Relaxed structures: NbW2

Films of NbW2 with (10-10) faces were cut to different thicknesses. Each has the bulk's composition, and bare surfaces. Indices refer to the conventional cell of the ordered crystal (P-3m1). On the cubic axes of the simpler crystal in which Nb and W aren't told apart, (10-10) is of the type {211}. The in-plane lattice was held at the bulk's, and all atoms relaxed.

NbW2 (P-3m1), relaxed in r2SCAN (VASP):
{"group": "P-3m1", "cell": {"a": 4.54, "c": 2.772}, "sites": [["Nb", "1a", 0, 0, 0], ["W", "2d", "1/3", "2/3", 0.663]]}

NbW2 (P-3m1), relaxed in rev-vdW-DF2 (CP2K):
{"group": "P-3m1", "cell": {"a": 4.538, "c": 2.774}, "sites": [["Nb", "1a", 0, 0, 0], ["W", "2d", "1/3", "2/3", 0.6636]]}

The (10-10) surface of NbW2 (P-3m1), 3.9 Å film, relaxed in r2SCAN (VASP):
3
Lattice="4.5402 0 0 0 2.7718 0 0 0 15.6034" pbc="T T F"
W 0 1.065 6.662
Nb 2.27 0 7.802
W 0 1.707 8.942

The (10-10) surface of NbW2 (P-3m1), 3.9 Å film, relaxed in rev-vdW-DF2 (CP2K):
3
Lattice="4.5376 0 0 0 2.7741 0 0 0 15.6034" pbc="T T F"
W 0 1.056 6.663
Nb 2.269 0 7.802
W 0 1.719 8.94

The (10-10) surface of NbW2 (P-3m1), 7.8 Å film, relaxed in r2SCAN (VASP):
6
Lattice="4.5402 0 0 0 2.7718 0 0 0 19.5084" pbc="T T F"
W 0 1.014 6.679
Nb 2.27 0.01 7.738
W 0 1.82 9.103
W 2.27 0.952 10.405
Nb 0 2.761 11.77
W 2.27 1.758 12.83

The (10-10) surface of NbW2 (P-3m1), 7.8 Å film, relaxed in rev-vdW-DF2 (CP2K):
6
Lattice="4.5376 0 0 0 2.7741 0 0 0 19.5084" pbc="T T F"
W 0 1.009 6.678
Nb 2.269 0.013 7.738
W 0 1.824 9.108
W 2.269 0.95 10.401
Nb 0 2.761 11.77
W 2.269 1.765 12.83

The (10-10) surface of NbW2 (P-3m1), 11.7 Å film, relaxed in r2SCAN (VASP):
9
Lattice="4.5402 0 0 0 2.7718 0 0 0 23.4135" pbc="T T F"
W 0 0.992 6.663
Nb 2.27 2.763 7.712
W 0 1.806 9.08
W 2.27 0.927 10.392
Nb 0 0 11.707
W 2.27 1.845 13.021
W 0 0.966 14.334
Nb 2.27 0.009 15.701
W 0 1.78 16.751

The (10-10) surface of NbW2 (P-3m1), 11.7 Å film, relaxed in rev-vdW-DF2 (CP2K):
9
Lattice="4.5376 0 0 0 2.7741 0 0 0 23.4135" pbc="T T F"
W 0 0.989 6.664
Nb 2.269 2.768 7.722
W 0 1.811 9.086
W 2.269 0.925 10.392
Nb 0 0 11.707
W 2.269 1.849 13.021
W 0 0.963 14.327
Nb 2.269 0.006 15.692
W 0 1.785 16.75

The (10-10) surface of NbW2 (P-3m1), 15.6 Å film, relaxed in r2SCAN (VASP):
12
Lattice="4.5402 0 0 0 2.7718 0 0 0 27.3186" pbc="T T F"
W 0 0.999 6.647
Nb 2.27 2.768 7.707
W 0 1.806 9.063
W 2.27 0.919 10.369
Nb 0 2.767 11.691
W 2.27 1.832 13.004
W 0 0.94 14.314
Nb 2.27 0.005 15.627
W 0 1.853 16.95
W 2.27 0.966 18.256
Nb 0 0.004 19.612
W 2.27 1.773 20.672

The (10-10) surface of NbW2 (P-3m1), 15.6 Å film, relaxed in rev-vdW-DF2 (CP2K):
12
Lattice="4.5376 0 0 0 2.7741 0 0 0 27.3186" pbc="T T F"
W 0 1.001 6.649
Nb 2.269 0.005 7.715
W 0 1.816 9.071
W 2.269 0.922 10.372
Nb 0 2.77 11.697
W 2.269 1.839 13.005
W 0 0.935 14.314
Nb 2.269 0.004 15.622
W 0 1.852 16.947
W 2.269 0.958 18.247
Nb 0 2.769 19.604
W 2.269 1.774 20.67
